Crystal record: Sn6S3SeTe2 (C2/m)

Sn6S3SeTe2 was modelled from Pb6S3SeTe2 (C2/m; itself made from Pb2STe by substitution) by replacing Pb by Sn.

r2SCAN: meta-GGA DFT (VASP), gave the structure
LDA: plane-wave DFT (VASP), relaxed for itself
PET-MAD-S 1.6: machine-learned potential, relaxed for itself

Computing times, on virtual CPUs of a shared server
Method | k-points | One run
r2SCAN (VASP) | 6×4×6 | not given
r2SCAN (GPAW) | 6×4×6 | 23 min on 8 CPUs
LDA (VASP) | 6×4×6 | not given
r2SCAN+rVV10 (VASP) | 6×4×6 | not given
HSE06 (VASP) | 3×2×3 | not given
PET-MAD-S 1.6 | n/a | under 1 s on 1 CPU
One run is the wall time to compute the 12-atom cell from scratch, at fixed geometry with those k-points, plus any analysis of its bands, orbitals and charges, which differs between methods.

The formation energy's elemental references include the S8 molecule.

The crystal is monoclinic, C2/m (No. 12), with a = 22.381 Å, b = 4.253 Å, c = 7.312 Å, β = 107.5°. Its sites are S 4i (0.1518, 0, 0.299), 2b (0, 1/2, 0); Se 2c (0, 0, 1/2); Te 4i (0.3290, 0, 0.170); Sn 4i (0.9200, 0, 0.076), 4i (0.7346, 0, 0.256), 4i (0.5768, 0, 0.392).

Property | Method and value
Formation energy (eV/atom) | r2SCAN gives −0.338, LDA gives −0.411, PET-MAD-S 1.6 gives −0.355
Volume per atom (Å³) | r2SCAN gives 27.66, LDA gives 25.75, PET-MAD-S 1.6 gives 27.84
Bulk modulus (GPa) | PET-MAD-S 1.6 gives 37

It has no band gap in r2SCAN.

At 0 K, PET-MAD-S 1.6 finds it unstable, with imaginary vibration at the zone centre (down to 69i cm⁻¹).